Relaxed structures: Sn4Se3Te

Biaxial strain was applied to Sn4Se3Te in the (010) plane. Positive strain is tensile. The atoms and the rest of the lattice relaxed, so that the only stress is the imposed one.

Sn4Se3Te (Cmmm), relaxed in r2SCAN (VASP):
{"group": "Cmmm", "cell": {"a": 8.636, "b": 12.213, "c": 4.318}, "sites": [["Se", "2d", 0, 0, 0.5], ["Se", "4e", 0.25, 0.25, 0], ["Sn", "4g", 0.239, 0, 0], ["Sn", "4j", 0, 0.2448, 0.5], ["Te", "2c", 0, 0.5, 0.5]]}

Sn4Se3Te (Cmmm), relaxed in PBEsol (VASP):
{"group": "Cmmm", "cell": {"a": 8.528, "b": 12.069, "c": 4.269}, "sites": [["Se", "2d", 0, 0, 0.5], ["Se", "4e", 0.25, 0.25, 0], ["Sn", "4g", 0.2385, 0, 0], ["Sn", "4j", 0, 0.2446, 0.5], ["Te", "2c", 0, 0.5, 0.5]]}

Sn4Se3Te (Cmmm), relaxed in mBEEF (VASP):
{"group": "Cmmm", "cell": {"a": 8.596, "b": 12.2, "c": 4.337}, "sites": [["Se", "2d", 0, 0, 0.5], ["Se", "4e", 0.25, 0.25, 0], ["Sn", "4g", 0.2425, 0, 0], ["Sn", "4j", 0, 0.2439, 0.5], ["Te", "2c", 0, 0.5, 0.5]]}

Sn4Se3Te (Cmmm), -2.4% biaxial strain in the (010) plane, relaxed in r2SCAN (VASP):
{"group": "Cmmm", "cell": {"a": 8.428, "b": 12.258, "c": 4.215}, "sites": [["Se", "2d", 0, 0, 0.5], ["Se", "4e", 0.25, 0.25, 0], ["Sn", "4g", 0.238, 0, 0], ["Sn", "4j", 0, 0.2455, 0.5], ["Te", "2c", 0, 0.5, 0.5]]}

Sn4Se3Te (Cmmm), -2.4% biaxial strain in the (010) plane, relaxed in PBEsol (VASP):
{"group": "Cmmm", "cell": {"a": 8.324, "b": 12.107, "c": 4.166}, "sites": [["Se", "2d", 0, 0, 0.5], ["Se", "4e", 0.25, 0.25, 0], ["Sn", "4g", 0.2378, 0, 0], ["Sn", "4j", 0, 0.245, 0.5], ["Te", "2c", 0, 0.5, 0.5]]}

Sn4Se3Te (Cmmm), -2.4% biaxial strain in the (010) plane, relaxed in mBEEF (VASP):
{"group": "Cmmm", "cell": {"a": 8.391, "b": 12.231, "c": 4.232}, "sites": [["Se", "2d", 0, 0, 0.5], ["Se", "4e", 0.25, 0.25, 0], ["Sn", "4g", 0.2403, 0, 0], ["Sn", "4j", 0, 0.245, 0.5], ["Te", "2c", 0, 0.5, 0.5]]}

Sn4Se3Te (Cmmm), -1.2% biaxial strain in the (010) plane, relaxed in r2SCAN (VASP):
{"group": "Cmmm", "cell": {"a": 8.532, "b": 12.233, "c": 4.266}, "sites": [["Se", "2d", 0, 0, 0.5], ["Se", "4e", 0.25, 0.25, 0], ["Sn", "4g", 0.2384, 0, 0], ["Sn", "4j", 0, 0.2452, 0.5], ["Te", "2c", 0, 0.5, 0.5]]}

Sn4Se3Te (Cmmm), -1.2% biaxial strain in the (010) plane, relaxed in PBEsol (VASP):
{"group": "Cmmm", "cell": {"a": 8.426, "b": 12.089, "c": 4.217}, "sites": [["Se", "2d", 0, 0, 0.5], ["Se", "4e", 0.25, 0.25, 0], ["Sn", "4g", 0.2381, 0, 0], ["Sn", "4j", 0, 0.2448, 0.5], ["Te", "2c", 0, 0.5, 0.5]]}

Sn4Se3Te (Cmmm), -1.2% biaxial strain in the (010) plane, relaxed in mBEEF (VASP):
{"group": "Cmmm", "cell": {"a": 8.494, "b": 12.218, "c": 4.285}, "sites": [["Se", "2d", 0, 0, 0.5], ["Se", "4e", 0.25, 0.25, 0], ["Sn", "4g", 0.2417, 0, 0], ["Sn", "4j", 0, 0.2443, 0.5], ["Te", "2c", 0, 0.5, 0.5]]}

Sn4Se3Te (Cmmm), +1.2% biaxial strain in the (010) plane, relaxed in r2SCAN (VASP):
{"group": "Cmmm", "cell": {"a": 8.739, "b": 12.198, "c": 4.37}, "sites": [["Se", "2d", 0, 0, 0.5], ["Se", "4e", 0.25, 0.25, 0], ["Sn", "4g", 0.2397, 0, 0], ["Sn", "4j", 0, 0.2443, 0.5], ["Te", "2c", 0, 0.5, 0.5]]}

Sn4Se3Te (Cmmm), +1.2% biaxial strain in the (010) plane, relaxed in PBEsol (VASP):
{"group": "Cmmm", "cell": {"a": 8.631, "b": 12.05, "c": 4.319}, "sites": [["Se", "2d", 0, 0, 0.5], ["Se", "4e", 0.25, 0.25, 0], ["Sn", "4g", 0.2389, 0, 0], ["Sn", "4j", 0, 0.2443, 0.5], ["Te", "2c", 0, 0.5, 0.5]]}

Sn4Se3Te (Cmmm), +1.2% biaxial strain in the (010) plane, relaxed in mBEEF (VASP):
{"group": "Cmmm", "cell": {"a": 8.7, "b": 12.181, "c": 4.389}, "sites": [["Se", "2d", 0, 0, 0.5], ["Se", "4e", 0.25, 0.25, 0], ["Sn", "4g", 0.243, 0, 0], ["Sn", "4j", 0, 0.2439, 0.5], ["Te", "2c", 0, 0.5, 0.5]]}

Sn4Se3Te (Cmmm), +2.4% biaxial strain in the (010) plane, relaxed in r2SCAN (VASP):
{"group": "Cmmm", "cell": {"a": 8.842, "b": 12.176, "c": 4.422}, "sites": [["Se", "2d", 0, 0, 0.5], ["Se", "4e", 0.25, 0.25, 0], ["Sn", "4g", 0.2404, 0, 0], ["Sn", "4j", 0, 0.2439, 0.5], ["Te", "2c", 0, 0.5, 0.5]]}

Sn4Se3Te (Cmmm), +2.4% biaxial strain in the (010) plane, relaxed in PBEsol (VASP):
{"group": "Cmmm", "cell": {"a": 8.733, "b": 12.03, "c": 4.371}, "sites": [["Se", "2d", 0, 0, 0.5], ["Se", "4e", 0.25, 0.25, 0], ["Sn", "4g", 0.2393, 0, 0], ["Sn", "4j", 0, 0.244, 0.5], ["Te", "2c", 0, 0.5, 0.5]]}

Sn4Se3Te (Cmmm), +2.4% biaxial strain in the (010) plane, relaxed in mBEEF (VASP):
{"group": "Cmmm", "cell": {"a": 8.803, "b": 12.155, "c": 4.441}, "sites": [["Se", "2d", 0, 0, 0.5], ["Se", "4e", 0.25, 0.25, 0], ["Sn", "4g", 0.2434, 0, 0], ["Sn", "4j", 0, 0.2437, 0.5], ["Te", "2c", 0, 0.5, 0.5]]}

Sn4Se3Te (Cmmm), +2.4% biaxial strain in the (010) plane, other dimensions held, relaxed in r2SCAN (VASP):
{"group": "Cmmm", "cell": {"a": 8.842, "b": 12.214, "c": 4.422}, "sites": [["Se", "2d", 0, 0, 0.5], ["Se", "4e", 0.25, 0.25, 0], ["Sn", "4g", 0.2402, 0, 0], ["Sn", "4j", 0, 0.244, 0.5], ["Te", "2c", 0, 0.5, 0.5]]}

Sn4Se3Te (Cmmm), +2.4% biaxial strain in the (010) plane, other dimensions held, relaxed in PBEsol (VASP):
{"group": "Cmmm", "cell": {"a": 8.733, "b": 12.069, "c": 4.371}, "sites": [["Se", "2d", 0, 0, 0.5], ["Se", "4e", 0.25, 0.25, 0], ["Sn", "4g", 0.2393, 0, 0], ["Sn", "4j", 0, 0.2441, 0.5], ["Te", "2c", 0, 0.5, 0.5]]}

Sn4Se3Te (Cmmm), +2.4% biaxial strain in the (010) plane, other dimensions held, relaxed in mBEEF (VASP):
{"group": "Cmmm", "cell": {"a": 8.803, "b": 12.201, "c": 4.441}, "sites": [["Se", "2d", 0, 0, 0.5], ["Se", "4e", 0.25, 0.25, 0], ["Sn", "4g", 0.2434, 0, 0], ["Sn", "4j", 0, 0.2438, 0.5], ["Te", "2c", 0, 0.5, 0.5]]}
